CuGaS2 (Amm2)

This crystal was derived from CuGaS2 (I-42d) by rearranging the Cu and Ga atoms into a pattern of space group Amm2.

VASP relaxed the cell in r2SCAN, with PBE PAW potentials (S, Cu, Ga_d), a 500 eV cutoff, Gaussian smearing of 0.02 eV. That geometry also served for the hybrid HSEsol (VASP). A copy was also relaxed with PBEsol (VASP).

Computing times, on virtual CPUs of a shared Intel Xeon server
Method | k-points | One run
r2SCAN (VASP) | 5×5×4 | not given
r2SCAN (GPAW) | 5×5×4 | 5.9 min on 8 CPUs
PBEsol (VASP) | 5×5×4 | not given
LAK (VASP) | 5×5×4 | not given
HSEsol (VASP) | 3×3×2 | not given
One run is the wall time to compute the 16-atom cell from scratch, at fixed geometry with those k-points, plus any analysis of its bands, orbitals and charges, which differs between methods.

The formation energy's elemental references include the S8 molecule.

The crystal is orthorhombic (Amm2). Its primitive cell in POSCAR format:
CuGaS2
1.0
-5.3075 2.6578 -2.6578
-5.3075 -2.6578 2.6578
0 5.3187 5.3187
S Cu Ga
8 4 4
Direct
0.616 0.6356 0.249
0.1318 0.1198 0.7548
0.619 0.1228 0.5019
0.1231 0.6269 0.0019
0.1318 0.1198 0.249
0.616 0.6356 0.7548
0.6217 0.1255 0.0019
0.1273 0.6311 0.5019
0.5044 0.0082 0.2447
0.9839 0.0059 0.0019
0.5021 0.4877 0.0019
0.5044 0.0082 0.7591
0.9871 0.4909 0.7654
0.5262 0.4914 0.5019
0.9876 0.03 0.5019
0.9871 0.4909 0.2384

At 0 K, the machine-learned potential SevenNet-0+D3(BJ) finds no imaginary vibration in a supercell of 64 atoms. In r2SCAN another ordering, of space group Fdd2, lies 100 meV/atom lower.

Property | r2SCAN | HSEsol | PBEsol
Band gap (eV) | 0.00 | 0.26 | 0.00
Formation energy (eV/atom) | −0.622 | n/a | −0.528
Volume per atom (Å³) | 18.76 | n/a | 18.45

It has no band gap in r2SCAN.

A sample of this composition has been made, with a cell that fits I-42d (Romero et al., 2011).